Relaxed structures: PuO2

One point defect at a time was put into PuO2: O vacancy; H interstitial; Li interstitial. The perfect cell has 24 atoms. In each cell the atoms and the lattice relaxed.

PuO2 (Fm-3m), spin-polarized, relaxed in PBEsol+U:
{"group": "Fm-3m", "cell": {"a": 5.366}, "sites": [["O", "8c", 0.25, 0.25, 0.25], ["Pu", "4a", 0, 0, 0]]}

A neutral O vacancy in PuO2 (Fm-3m), 24-atom cell, spin-polarized, relaxed in PBEsol+U:
{"group": "F-43m", "cell": {"a": 10.849}, "sites": [["O", "4a", 0, 0, 0], ["O", "4b", 0, 0, 0.5], ["O", "4d", 0.25, 0.25, 0.75], ["O", "24f", 0, 0, 0.2562], ["O", "24g", 0.0222, 0.25, 0.25], ["Pu", "16e", 0.1208, 0.1208, 0.3792], ["Pu", "16e", 0.1238, 0.1238, 0.8762]]}

A neutral H interstitial in PuO2 (Fm-3m), 24-atom cell, spin-polarized, relaxed in PBEsol:
25
Lattice="-3.8294 -3.6636 5.3871 -3.8921 3.8921 5.5043 -7.5557 0.0628 0.1172" pbc="T T T"
O -1.86 0.008 1.321
O -5.618 0.02 1.366
Pu -5.701 1.92 2.758
O -3.765 -1.833 3.986
O -7.484 -1.723 4.073
H -6.706 -0.945 4.073
O -5.779 -0.019 4.073
O -3.836 1.924 4.073
O -9.476 0.107 4.154
O -7.594 1.995 4.16
Pu -3.84 0.06 5.389
Pu -7.676 0.201 5.57
O -11.389 -1.737 6.825
O -7.622 -1.747 6.776
O -9.513 0.139 6.825
O -5.741 0.142 6.781
O -7.622 2.03 6.825
O -11.4 2.03 6.875
Pu -9.451 1.976 8.081
Pu -13.297 -1.681 8.214
Pu -13.312 2.108 8.252
O -9.546 0.177 9.496
O -13.297 0.247 9.577
Pu -15.226 0.248 10.941
Pu -11.437 0.232 10.903

A neutral Li interstitial in PuO2 (Fm-3m), 24-atom cell, spin-polarized, relaxed in PBEsol:
{"group": "Fm-3m", "cell": {"a": 10.706}, "sites": [["Li", "4a", 0, 0, 0], ["O", "32f", 0.1223, 0.1223, 0.1223], ["O", "32f", 0.1249, 0.1249, 0.3751], ["Pu", "8c", 0.25, 0.25, 0.25], ["Pu", "24e", 0, 0, 0.2553]]}

A neutral Li interstitial in PuO2 (Fm-3m), 24-atom cell, spin-polarized, relaxed in PBEsol+U:
{"group": "Fm-3m", "cell": {"a": 10.84}, "sites": [["Li", "4a", 0, 0, 0], ["O", "32f", 0.1207, 0.1207, 0.1207], ["O", "32f", 0.1242, 0.1242, 0.3758], ["Pu", "8c", 0.25, 0.25, 0.25], ["Pu", "24e", 0, 0, 0.2546]]}
